Relaxed structures: Si

Shear strain was applied to pure Si between [1-100] and [0001]. The strain is the decrease of the right angle between them, in hundredths of a radian. Only the atoms relaxed in the strained cells.

Si (P63/mmc), +1.5% shear strain between [1-100] and [0001], relaxed in HSE06 (our DFT code):
{"group": "C2/m", "cell": {"a": 6.635, "b": 3.831, "c": 6.33, "beta": 90.86}, "sites": [["Si", "4i", 0.1661, 0.5, 0.4371], ["Si", "4i", 0.1672, 0.5, 0.0629]]}

Si (P63/mmc), +1.5% shear strain between [1-100] and [0001], relaxed in PBEsol (Quantum ESPRESSO):
{"group": "C2/m", "cell": {"a": 6.625, "b": 3.825, "c": 6.321, "beta": 90.86}, "sites": [["Si", "4i", 0.1661, 0.5, 0.437], ["Si", "4i", 0.1673, 0.5, 0.063]]}

Si (P63/mmc), +1.5% shear strain between [1-100] and [0001], relaxed in r2SCAN (our DFT code):
{"group": "C2/m", "cell": {"a": 6.639, "b": 3.833, "c": 6.34, "beta": 90.86}, "sites": [["Si", "4i", 0.1661, 0.5, 0.437], ["Si", "4i", 0.1672, 0.5, 0.063]]}

Si (P63/mmc), +1.5% shear strain between [1-100] and [0001], relaxed in LDA (VASP):
{"group": "C2/m", "cell": {"a": 6.6, "b": 3.811, "c": 6.3, "beta": 90.86}, "sites": [["Si", "4i", 0.1661, 0.5, 0.437], ["Si", "4i", 0.1673, 0.5, 0.063]]}

Si (P63/mmc), +1.5% shear strain between [1-100] and [0001], relaxed in r2SCANh (our DFT code):
{"group": "C2/m", "cell": {"a": 6.628, "b": 3.827, "c": 6.333, "beta": 90.86}, "sites": [["Si", "4i", 0.1661, 0.5, 0.4369], ["Si", "4i", 0.1672, 0.5, 0.0631]]}

Si (P63/mmc), +3% shear strain between [1-100] and [0001], relaxed in HSE06 (our DFT code):
{"group": "C2/m", "cell": {"a": 6.636, "b": 3.831, "c": 6.33, "beta": 91.72}, "sites": [["Si", "4i", 0.1656, 0.5, 0.4371], ["Si", "4i", 0.1678, 0.5, 0.0629]]}

Si (P63/mmc), +3% shear strain between [1-100] and [0001], relaxed in PBEsol (Quantum ESPRESSO):
{"group": "C2/m", "cell": {"a": 6.625, "b": 3.825, "c": 6.321, "beta": 91.72}, "sites": [["Si", "4i", 0.1655, 0.5, 0.437], ["Si", "4i", 0.1679, 0.5, 0.063]]}

Si (P63/mmc), +3% shear strain between [1-100] and [0001], relaxed in r2SCAN (our DFT code):
{"group": "C2/m", "cell": {"a": 6.639, "b": 3.833, "c": 6.341, "beta": 91.72}, "sites": [["Si", "4i", 0.1656, 0.5, 0.4369], ["Si", "4i", 0.1678, 0.5, 0.0631]]}

Si (P63/mmc), +3% shear strain between [1-100] and [0001], relaxed in LDA (VASP):
{"group": "C2/m", "cell": {"a": 6.601, "b": 3.811, "c": 6.3, "beta": 91.72}, "sites": [["Si", "4i", 0.1655, 0.5, 0.437], ["Si", "4i", 0.1679, 0.5, 0.063]]}

Si (P63/mmc), +3% shear strain between [1-100] and [0001], relaxed in r2SCANh (our DFT code):
{"group": "C2/m", "cell": {"a": 6.629, "b": 3.827, "c": 6.334, "beta": 91.72}, "sites": [["Si", "4i", 0.1656, 0.5, 0.4369], ["Si", "4i", 0.1678, 0.5, 0.0631]]}

Si (P63/mmc), +4.5% shear strain between [1-100] and [0001], relaxed in HSE06 (our DFT code):
{"group": "C2/m", "cell": {"a": 6.637, "b": 3.831, "c": 6.331, "beta": 92.58}, "sites": [["Si", "4i", 0.1651, 0.5, 0.437], ["Si", "4i", 0.1684, 0.5, 0.063]]}

Si (P63/mmc), +4.5% shear strain between [1-100] and [0001], relaxed in PBEsol (Quantum ESPRESSO):
{"group": "C2/m", "cell": {"a": 6.626, "b": 3.825, "c": 6.322, "beta": 92.58}, "sites": [["Si", "4i", 0.165, 0.5, 0.437], ["Si", "4i", 0.1685, 0.5, 0.063]]}

Si (P63/mmc), +4.5% shear strain between [1-100] and [0001], relaxed in r2SCAN (our DFT code):
{"group": "C2/m", "cell": {"a": 6.64, "b": 3.833, "c": 6.342, "beta": 92.58}, "sites": [["Si", "4i", 0.1651, 0.5, 0.4369], ["Si", "4i", 0.1684, 0.5, 0.0631]]}

Si (P63/mmc), +4.5% shear strain between [1-100] and [0001], relaxed in LDA (VASP):
{"group": "C2/m", "cell": {"a": 6.602, "b": 3.811, "c": 6.301, "beta": 92.58}, "sites": [["Si", "4i", 0.165, 0.5, 0.4369], ["Si", "4i", 0.1685, 0.5, 0.0631]]}

Si (P63/mmc), +4.5% shear strain between [1-100] and [0001], relaxed in r2SCANh (our DFT code):
{"group": "C2/m", "cell": {"a": 6.63, "b": 3.827, "c": 6.335, "beta": 92.58}, "sites": [["Si", "4i", 0.1651, 0.5, 0.4368], ["Si", "4i", 0.1684, 0.5, 0.0632]]}
